Relaxed structures: CSe2

In CSe2 at 1 GPa, every Se atom was replaced by S or Te. Each began in the structure of CSe2, and the atoms and the lattice relaxed at 1 GPa within its symmetry.

CSe2 (R-3c), at 1 GPa, relaxed in BEEF-vdW (VASP):
{"group": "R-3c", "cell": {"a": 12.661, "c": 16.257}, "sites": [["C", "6b", 0, 0, 0], ["C", "18e", 0, 0.2486, 0.75], ["Se", "12c", 0, 0, 0.1049], ["Se", "36f", 0.0144, 0.4893, 0.3728]]}

CS2 (R-3c), at 1 GPa, relaxed in rVV10 (our DFT code):
{"group": "R-3c", "cell": {"a": 11.477, "c": 14.543}, "sites": [["C", "6b", 0, 0, 0], ["C", "18e", 0, 0.2498, 0.75], ["S", "12c", 0, 0, 0.1073], ["S", "36f", 0.0125, 0.4891, 0.3723]]}

CS2 (R-3c), at 1 GPa, relaxed in r2SCAN+D3(BJ) (our DFT code):
{"group": "R-3c", "cell": {"a": 11.554, "c": 14.595}, "sites": [["C", "6b", 0, 0, 0], ["C", "18e", 0, 0.2507, 0.75], ["S", "12c", 0, 0, 0.1061], ["S", "36f", 0.0123, 0.487, 0.3732]]}

CS2 (R-3c), at 1 GPa, relaxed in BEEF-vdW (VASP):
{"group": "R-3c", "cell": {"a": 12.158, "c": 15.49}, "sites": [["C", "6b", 0, 0, 0], ["C", "18e", 0, 0.2485, 0.75], ["S", "12c", 0, 0, 0.1001], ["S", "36f", 0.0182, 0.4851, 0.3742]]}

CTe2 (R-3c), at 1 GPa, relaxed in HSE06+D3 (VASP):
{"group": "R-3c", "cell": {"a": 12.794, "c": 16.513}, "sites": [["C", "6b", 0, 0, 0], ["C", "18e", 0, 0.2508, 0.75], ["Te", "12c", 0, 0, 0.1144], ["Te", "36f", 0.007, 0.4969, 0.3702]]}

CTe2 (R-3c), at 1 GPa, relaxed in rVV10 (our DFT code):
{"group": "R-3c", "cell": {"a": 12.614, "c": 16.101}, "sites": [["C", "6b", 0, 0, 0], ["C", "18e", 0, 0.2524, 0.75], ["Te", "12c", 0, 0, 0.1193], ["Te", "36f", 0.0052, 0.5013, 0.3697]]}

CTe2 (R-3c), at 1 GPa, relaxed in r2SCAN+D3(BJ) (our DFT code):
{"group": "R-3c", "cell": {"a": 12.677, "c": 16.108}, "sites": [["C", "6b", 0, 0, 0], ["C", "18e", 0, 0.2518, 0.75], ["Te", "12c", 0, 0, 0.1177], ["Te", "36f", 0.0053, 0.4983, 0.3704]]}

CTe2 (R-3c), at 1 GPa, relaxed in BEEF-vdW (VASP):
{"group": "R-3c", "cell": {"a": 13.094, "c": 16.843}, "sites": [["C", "6b", 0, 0, 0], ["C", "18e", 0, 0.251, 0.75], ["Te", "12c", 0, 0, 0.1138], ["Te", "36f", 0.007, 0.4957, 0.3707]]}
